Relaxed structures: HfZrTi2O8

A uniaxial stress strained HfZrTi2O8 along [010]. Positive strain is tensile. Indices refer to the conventional cell of the ordered crystal (Cm). The atoms and the rest of the lattice relaxed, so that the only stress is the imposed one.

HfZrTi2O8 (Cm), relaxed in r2SCAN:
{"group": "Cm", "cell": {"a": 12.703, "b": 3.87, "c": 6.778, "beta": 107.04}, "sites": [["Hf", "2a", 0.1052, 0, 0.7179], ["O", "2a", 0.063, 0, 0.3812], ["O", "2a", 0.1297, 0, 0.0259], ["O", "2a", 0.1502, 0.5, 0.7207], ["O", "2a", 0.2323, 0.5, 0.351], ["O", "2a", 0.2672, 0, 0.6504], ["O", "2a", 0.3486, 0, 0.2793], ["O", "2a", 0.3704, 0.5, 0.9724], ["O", "2a", 0.4384, 0.5, 0.6223], ["Ti", "2a", 0.1921, 0, 0.2928], ["Ti", "2a", 0.3075, 0.5, 0.7053], ["Zr", "2a", 0.3953, 0.5, 0.2808]]}

HfZrTi2O8 (Cm), relaxed in PBEsol:
{"group": "Cm", "cell": {"a": 12.674, "b": 3.864, "c": 6.751, "beta": 107.03}, "sites": [["Hf", "2a", 0.1054, 0, 0.717], ["O", "2a", 0.0627, 0, 0.3805], ["O", "2a", 0.13, 0, 0.0258], ["O", "2a", 0.1504, 0.5, 0.7206], ["O", "2a", 0.2326, 0.5, 0.3516], ["O", "2a", 0.2671, 0, 0.6496], ["O", "2a", 0.3486, 0, 0.2795], ["O", "2a", 0.3702, 0.5, 0.9729], ["O", "2a", 0.4384, 0.5, 0.6225], ["Ti", "2a", 0.1926, 0, 0.2935], ["Ti", "2a", 0.3071, 0.5, 0.7047], ["Zr", "2a", 0.395, 0.5, 0.2818]]}

HfZrTi2O8 (Cm), -1% uniaxial strain along [010], relaxed in r2SCAN:
{"group": "Cm", "cell": {"a": 12.761, "b": 3.831, "c": 6.789, "beta": 107.24}, "sites": [["Hf", "2a", 0.1049, 0, 0.7182], ["O", "2a", 0.0627, 0, 0.3818], ["O", "2a", 0.1278, 0, 0.0255], ["O", "2a", 0.1521, 0.5, 0.7236], ["O", "2a", 0.2321, 0.5, 0.3515], ["O", "2a", 0.2674, 0, 0.6499], ["O", "2a", 0.3466, 0, 0.2764], ["O", "2a", 0.3724, 0.5, 0.9728], ["O", "2a", 0.4387, 0.5, 0.6217], ["Ti", "2a", 0.1908, 0, 0.292], ["Ti", "2a", 0.3088, 0.5, 0.7061], ["Zr", "2a", 0.3956, 0.5, 0.2805]]}

HfZrTi2O8 (Cm), -1% uniaxial strain along [010], relaxed in PBEsol:
{"group": "Cm", "cell": {"a": 12.732, "b": 3.825, "c": 6.763, "beta": 107.24}, "sites": [["Hf", "2a", 0.1051, 0, 0.7173], ["O", "2a", 0.0624, 0, 0.3811], ["O", "2a", 0.1279, 0, 0.0254], ["O", "2a", 0.1525, 0.5, 0.7238], ["O", "2a", 0.2324, 0.5, 0.3521], ["O", "2a", 0.2673, 0, 0.6491], ["O", "2a", 0.3465, 0, 0.2762], ["O", "2a", 0.3724, 0.5, 0.9733], ["O", "2a", 0.4388, 0.5, 0.6219], ["Ti", "2a", 0.1912, 0, 0.2928], ["Ti", "2a", 0.3085, 0.5, 0.7056], ["Zr", "2a", 0.3952, 0.5, 0.2815]]}

HfZrTi2O8 (Cm), -2% uniaxial strain along [010], relaxed in r2SCAN:
{"group": "Cm", "cell": {"a": 12.822, "b": 3.792, "c": 6.801, "beta": 107.48}, "sites": [["Hf", "2a", 0.1046, 0, 0.7186], ["O", "2a", 0.0624, 0, 0.3824], ["O", "2a", 0.1256, 0, 0.025], ["O", "2a", 0.1543, 0.5, 0.7272], ["O", "2a", 0.2319, 0.5, 0.352], ["O", "2a", 0.2677, 0, 0.6494], ["O", "2a", 0.3445, 0, 0.2726], ["O", "2a", 0.3747, 0.5, 0.9733], ["O", "2a", 0.4391, 0.5, 0.621], ["Ti", "2a", 0.1894, 0, 0.2913], ["Ti", "2a", 0.3102, 0.5, 0.7069], ["Zr", "2a", 0.3958, 0.5, 0.2802]]}

HfZrTi2O8 (Cm), -2% uniaxial strain along [010], relaxed in PBEsol:
{"group": "Cm", "cell": {"a": 12.791, "b": 3.787, "c": 6.775, "beta": 107.46}, "sites": [["Hf", "2a", 0.1049, 0, 0.7175], ["O", "2a", 0.062, 0, 0.3818], ["O", "2a", 0.1255, 0, 0.0247], ["O", "2a", 0.1548, 0.5, 0.7277], ["O", "2a", 0.2321, 0.5, 0.3524], ["O", "2a", 0.2676, 0, 0.6489], ["O", "2a", 0.3442, 0, 0.2722], ["O", "2a", 0.3748, 0.5, 0.9741], ["O", "2a", 0.4391, 0.5, 0.6211], ["Ti", "2a", 0.1896, 0, 0.2916], ["Ti", "2a", 0.31, 0.5, 0.7068], ["Zr", "2a", 0.3953, 0.5, 0.2813]]}

HfZrTi2O8 (Cm), -3% uniaxial strain along [010], relaxed in r2SCAN:
{"group": "Cm", "cell": {"a": 12.886, "b": 3.754, "c": 6.812, "beta": 107.76}, "sites": [["Hf", "2a", 0.1044, 0, 0.7191], ["O", "2a", 0.062, 0, 0.3832], ["O", "2a", 0.1231, 0, 0.0245], ["O", "2a", 0.1567, 0.5, 0.7316], ["O", "2a", 0.2315, 0.5, 0.3526], ["O", "2a", 0.268, 0, 0.6488], ["O", "2a", 0.342, 0, 0.268], ["O", "2a", 0.3772, 0.5, 0.9739], ["O", "2a", 0.4394, 0.5, 0.6202], ["Ti", "2a", 0.1879, 0, 0.2904], ["Ti", "2a", 0.3117, 0.5, 0.7079], ["Zr", "2a", 0.3959, 0.5, 0.2798]]}

HfZrTi2O8 (Cm), -3% uniaxial strain along [010], relaxed in PBEsol:
{"group": "Cm", "cell": {"a": 12.854, "b": 3.748, "c": 6.786, "beta": 107.74}, "sites": [["Hf", "2a", 0.1047, 0, 0.7179], ["O", "2a", 0.0616, 0, 0.3826], ["O", "2a", 0.1229, 0, 0.024], ["O", "2a", 0.1574, 0.5, 0.7326], ["O", "2a", 0.2319, 0.5, 0.353], ["O", "2a", 0.2678, 0, 0.6483], ["O", "2a", 0.3416, 0, 0.2671], ["O", "2a", 0.3776, 0.5, 0.9747], ["O", "2a", 0.4395, 0.5, 0.6203], ["Ti", "2a", 0.188, 0, 0.2906], ["Ti", "2a", 0.3116, 0.5, 0.7079], ["Zr", "2a", 0.3954, 0.5, 0.2809]]}

HfZrTi2O8 (Cm), -3% uniaxial strain along [010], other dimensions held, relaxed in r2SCAN:
{"group": "Cm", "cell": {"a": 12.704, "b": 3.754, "c": 6.778, "beta": 107.04}, "sites": [["Hf", "2a", 0.1038, 0, 0.7206], ["O", "2a", 0.063, 0, 0.3853], ["O", "2a", 0.1222, 0, 0.0255], ["O", "2a", 0.1554, 0.5, 0.7335], ["O", "2a", 0.2317, 0.5, 0.3521], ["O", "2a", 0.2679, 0, 0.6493], ["O", "2a", 0.3434, 0, 0.2661], ["O", "2a", 0.378, 0.5, 0.9729], ["O", "2a", 0.4384, 0.5, 0.6182], ["Ti", "2a", 0.189, 0, 0.2902], ["Ti", "2a", 0.3106, 0.5, 0.708], ["Zr", "2a", 0.3966, 0.5, 0.2783]]}

HfZrTi2O8 (Cm), -3% uniaxial strain along [010], other dimensions held, relaxed in PBEsol:
{"group": "Cm", "cell": {"a": 12.674, "b": 3.748, "c": 6.751, "beta": 107.03}, "sites": [["Hf", "2a", 0.1041, 0, 0.7197], ["O", "2a", 0.0627, 0, 0.3848], ["O", "2a", 0.1218, 0, 0.0253], ["O", "2a", 0.156, 0.5, 0.735], ["O", "2a", 0.232, 0.5, 0.3527], ["O", "2a", 0.2677, 0, 0.6486], ["O", "2a", 0.3429, 0, 0.2646], ["O", "2a", 0.3785, 0.5, 0.9735], ["O", "2a", 0.4385, 0.5, 0.6182], ["Ti", "2a", 0.1892, 0, 0.2905], ["Ti", "2a", 0.3105, 0.5, 0.708], ["Zr", "2a", 0.3961, 0.5, 0.2793]]}
